Relaxed structures: ZrNBr

Biaxial strain was applied to a sheet of ZrNBr in its plane. Positive strain is tensile. Only the atoms relaxed in the strained cells.

A sheet of ZrNBr, -2% biaxial strain in its plane, relaxed in PBEsol (GPAW):
6
Lattice="3.5434 0 0 -1.7717 3.0686 0 0 0 19.5533" pbc="T T F"
Br 1.772 1.023 6.47
Zr 0 0 8.456
N 0 2.046 8.911
N 0 0 10.642
Zr 0 2.046 11.097
Br 1.772 1.023 13.084

A sheet of ZrNBr, -1% biaxial strain in its plane, relaxed in PBEsol (GPAW):
6
Lattice="3.5795 0 0 -1.7898 3.1 0 0 0 19.5533" pbc="T T F"
Br 1.79 1.033 6.497
Zr 0 0 8.472
N 0 2.067 8.914
N 0 0 10.64
Zr 0 2.067 11.081
Br 1.79 1.033 13.056

A sheet of ZrNBr, +1% biaxial strain in its plane, relaxed in PBEsol (GPAW):
6
Lattice="3.6518 0 0 -1.8259 3.1626 0 0 0 19.5533" pbc="T T F"
Br 1.826 1.054 6.551
Zr 0 0 8.501
N 0 2.108 8.92
N 0 0 10.633
Zr 0 2.108 11.053
Br 1.826 1.054 13.002

A sheet of ZrNBr, +2% biaxial strain in its plane, relaxed in PBEsol (GPAW):
6
Lattice="3.688 0 0 -1.844 3.1939 0 0 0 19.5533" pbc="T T F"
Br 1.844 1.065 6.578
Zr 0 0 8.514
N 0 2.129 8.924
N 0 0 10.63
Zr 0 2.129 11.04
Br 1.844 1.065 12.976
